Computed properties of WMo3Te8 (Pmm2)

The starting structure is that of MoTe2 (P6_3/mmc), with 1/4 of the Mo replaced by W in one ordered arrangement.

Our DFT code relaxed the cell in rVV10, with our DFT code's soft PAW datasets, plane waves to 420 eV, Gaussian smearing of 0.02 eV. That geometry also served for the hybrid HSE06@PBE (GPAW) and r2SCAN (our DFT code).

Computing times, on virtual CPUs of a shared Intel Xeon (Granite Rapids) server
Method | k-points | One run
rVV10 (our DFT code) | 7×2×4 | 4.2 min on 1 CPU
r2SCAN (our DFT code) | 7×2×4 | 2.9 min on 1 CPU
HSE06@PBE (GPAW) | 4×1×2 | not given
One run is the wall time to compute the 12-atom cell from scratch, at fixed geometry with those k-points, plus any analysis of its bands, orbitals and charges, which differs between methods.

The HSE06@PBE k-mesh misses a band edge, which was reached by a step of 0.21 eV along the rVV10 bands. Spin-orbit coupling is left out of the properties listed below, though the crystal holds Te and W. The geometry comes from the rVV10 functional, which tends to make lattice constants too large, by up to about 3%.

Property | Method and value
Band gap (eV) | rVV10 gives 0.72, HSE06@PBE gives 1.12, r2SCAN gives 0.86
Formation energy (eV/atom) | rVV10 gives −0.128
Volume per atom (Å³) | rVV10 gives 26.60
Bulk modulus (GPa) | rVV10 gives 40
Harmonic-mean hole mass (m_e) | rVV10 gives 1.44
Shear modulus (GPa) | rVV10 gives 27
Highest TO phonon at Γ (cm⁻¹) | rVV10 gives 272

In rVV10 the gap is indirect.

At 0 K, rVV10 finds no imaginary vibration at the zone centre.

Orthorhombic, Pmm2 (No. 25), with a = 3.599 Å, b = 14.227 Å, c = 6.233 Å
Mo 1b (0, 1/2, 0.167), 1a (0, 0, 0.832), 1d (1/2, 1/2, 0.667)
Te 2h (1/2, 0.3718, 0.333), 2g (0, 0.1281, 0.166), 2g (0, 0.3717, 0.833), 2h (1/2, 0.1287, 0.667)
W 1c (1/2, 0, 0.335)